Relaxed structures: GaSe

In GaSe, one Ga atom in 14 (site 2 of 2) was replaced by Mo or Ru. All runs used one cell of 28 atoms, in which the atoms and the lattice relaxed.

Mo substituting for Ga (site 2 of 2) in GaSe (R3m), 1 in 14, spin-polarized, relaxed in r2SCAN+D3(BJ):
{"group": "R3", "cell": {"a": 10.0, "c": 23.916}, "sites": [["Ga", "3a", 0, 0, 0.8612], ["Ga", "9b", 0.044, 0.2332, 0.6196], ["Ga", "9b", 0.0465, 0.2381, 0.5181], ["Ga", "9b", 0.141, 0.7088, 0.9527], ["Ga", "9b", 0.1426, 0.7148, 0.8513], ["Mo", "3a", 0, 0, 0.9694], ["Se", "3a", 0, 0, 0.1369], ["Se", "3a", 0, 0, 0.3347], ["Se", "9b", 0.0465, 0.2335, 0.8063], ["Se", "9b", 0.0519, 0.2561, 0.0031], ["Se", "9b", 0.1408, 0.7102, 0.3351], ["Se", "9b", 0.1425, 0.7134, 0.1372]]}

Mo substituting for Ga (site 2 of 2) in GaSe (R3m), 1 in 14, spin-polarized, relaxed in rVV10 (doubtful):
{"group": "R3", "cell": {"a": 10.213, "c": 23.88}, "sites": [["Ga", "3a", 0, 0, 0.4358], ["Ga", "9b", 0.0454, 0.233, 0.1912], ["Ga", "9b", 0.0469, 0.2385, 0.0875], ["Ga", "9b", 0.1418, 0.7094, 0.5249], ["Ga", "9b", 0.1432, 0.7156, 0.421], ["Mo", "3a", 0, 0, 0.5446], ["Se", "3a", 0, 0, 0.7055], ["Se", "3a", 0, 0, 0.9092], ["Se", "9b", 0.0461, 0.2313, 0.3759], ["Se", "9b", 0.0496, 0.2474, 0.5777], ["Se", "9b", 0.1425, 0.714, 0.7055], ["Se", "9b", 0.1427, 0.7128, 0.9087]]}

Ru substituting for Ga (site 2 of 2) in GaSe (R3m), 1 in 14, spin-polarized, relaxed in r2SCAN+D3(BJ):
{"group": "R3", "cell": {"a": 9.954, "c": 23.89}, "sites": [["Ga", "3a", 0, 0, 0.4325], ["Ga", "9b", 0.046, 0.2344, 0.1915], ["Ga", "9b", 0.0469, 0.2364, 0.09], ["Ga", "9b", 0.1422, 0.7108, 0.5249], ["Ga", "9b", 0.1432, 0.7127, 0.4234], ["Ru", "3a", 0, 0, 0.5348], ["Se", "3a", 0, 0, 0.7078], ["Se", "3a", 0, 0, 0.9079], ["Se", "9b", 0.0469, 0.2339, 0.3789], ["Se", "9b", 0.0483, 0.242, 0.5722], ["Se", "9b", 0.1419, 0.7129, 0.9074], ["Se", "9b", 0.1428, 0.7145, 0.7082]]}

Ru substituting for Ga (site 2 of 2) in GaSe (R3m), 1 in 14, spin-polarized, relaxed in rVV10:
{"group": "R3", "cell": {"a": 10.195, "c": 23.817}, "sites": [["Ga", "3a", 0, 0, 0.8618], ["Ga", "9b", 0.0467, 0.235, 0.6209], ["Ga", "9b", 0.0473, 0.2373, 0.517], ["Ga", "9b", 0.1421, 0.7115, 0.9545], ["Ga", "9b", 0.1432, 0.7139, 0.8507], ["Ru", "3a", 0, 0, 0.9658], ["Se", "3a", 0, 0, 0.1345], ["Se", "3a", 0, 0, 0.3386], ["Se", "9b", 0.0465, 0.2327, 0.8049], ["Se", "9b", 0.0474, 0.2398, 0.0034], ["Se", "9b", 0.1423, 0.7134, 0.3381], ["Se", "9b", 0.1429, 0.7149, 0.1343]]}
